Relaxed structures: Mg2TiSiO6

One point defect at a time was put into Mg2TiSiO6: Ti vacancy; Mg-on-Ti antisite. The perfect cell has 40 atoms. Its lattice was held, and the atoms relaxed.

A neutral Ti vacancy in Mg2TiSiO6 (R3), 40-atom cell, spin-polarized, relaxed in PBEsol (VASP):
{"group": "R3", "cell": {"a": 9.844, "c": 13.562}, "sites": [["Mg", "3a", 0, 0, 0.3316], ["Mg", "3a", 0, 0, 0.6403], ["Mg", "9b", 0.0041, 0.5045, 0.6347], ["Mg", "9b", 0.1652, 0.335, 0.6901], ["O", "9b", 0.0005, 0.1873, 0.5781], ["O", "9b", 0.0215, 0.34, 0.0932], ["O", "9b", 0.0249, 0.1821, 0.248], ["O", "9b", 0.0292, 0.6682, 0.2472], ["O", "9b", 0.0301, 0.8142, 0.0927], ["O", "9b", 0.1448, 0.1435, 0.7609], ["O", "9b", 0.1653, 0.0246, 0.9139], ["O", "9b", 0.1677, 0.6871, 0.0901], ["Si", "3a", 0, 0, 0.8492], ["Si", "9b", 0.1644, 0.3343, 0.1806], ["Ti", "9b", 0.164, 0.8298, 0.481]]}

A neutral Mg-on-Ti antisite in Mg2TiSiO6 (R3), 40-atom cell, spin-polarized, relaxed in PBEsol (VASP):
{"group": "R3", "cell": {"a": 9.844, "c": 13.562}, "sites": [["Mg", "3a", 0, 0, 0.1448], ["Mg", "3a", 0, 0, 0.3488], ["Mg", "3a", 0, 0, 0.6384], ["Mg", "9b", 0.0027, 0.5031, 0.6383], ["Mg", "9b", 0.1666, 0.8318, 0.6895], ["O", "9b", 0.0229, 0.3371, 0.0917], ["O", "9b", 0.0237, 0.1758, 0.2473], ["O", "9b", 0.0252, 0.6676, 0.2457], ["O", "9b", 0.0256, 0.8272, 0.0931], ["O", "9b", 0.1456, 0.4764, 0.2446], ["O", "9b", 0.1468, 0.1427, 0.7592], ["O", "9b", 0.1645, 0.0223, 0.9124], ["O", "9b", 0.1669, 0.684, 0.0926], ["Si", "3a", 0, 0, 0.8472], ["Si", "9b", 0.0014, 0.502, 0.8454], ["Ti", "9b", 0.0009, 0.5003, 0.147]]}
